Relaxed structures: LiVC2O6

In LiVC2O6, every V atom was replaced by Mn, Co, Ni or Ru. Each began in the structure of LiVC2O6, and the atoms and the lattice relaxed within its symmetry.

LiVC2O6 (R-3), spin-polarized, relaxed in HSE06:
{"group": "R-3", "cell": {"a": 4.619, "c": 15.097}, "sites": [["C", "6c", 0, 0, 0.2445], ["Li", "3a", 0, 0, 0], ["O", "18f", 0.0147, 0.7309, 0.2448], ["V", "3b", 0, 0, 0.5]]}

LiCoC2O6 (R-3), relaxed in PBEsol:
{"group": "R-3", "cell": {"a": 4.488, "c": 14.587}, "sites": [["C", "6c", 0, 0, 0.2404], ["Co", "3b", 0, 0, 0.5], ["Li", "3a", 0, 0, 0], ["O", "18f", 0.0194, 0.7233, 0.2423]]}

LiCoC2O6 (R-3), relaxed in HSE06:
{"group": "R-3", "cell": {"a": 4.486, "c": 14.758}, "sites": [["C", "6c", 0, 0, 0.2401], ["Co", "3b", 0, 0, 0.5], ["Li", "3a", 0, 0, 0], ["O", "18f", 0.0217, 0.7268, 0.2419]]}

LiNiC2O6 (R-3), spin-polarized, relaxed in HSE06:
{"group": "R-3", "cell": {"a": 4.584, "c": 15.158}, "sites": [["C", "6c", 0, 0, 0.244], ["Li", "3a", 0, 0, 0], ["Ni", "3b", 0, 0, 0.5], ["O", "18f", 0.0096, 0.7275, 0.2446]]}

LiRuC2O6 (R-3), spin-polarized, relaxed in PBEsol:
{"group": "R-3", "cell": {"a": 4.644, "c": 14.687}, "sites": [["C", "6c", 0, 0, 0.2446], ["Li", "3a", 0, 0, 0], ["O", "18f", 0.0039, 0.7241, 0.245], ["Ru", "3b", 0, 0, 0.5]]}

LiRuC2O6 (R-3), spin-polarized, relaxed in HSE06:
{"group": "R-3", "cell": {"a": 4.628, "c": 15.043}, "sites": [["C", "6c", 0, 0, 0.2444], ["Li", "3a", 0, 0, 0], ["O", "18f", 0.0043, 0.2785, 0.2451], ["Ru", "3b", 0, 0, 0.5]]}
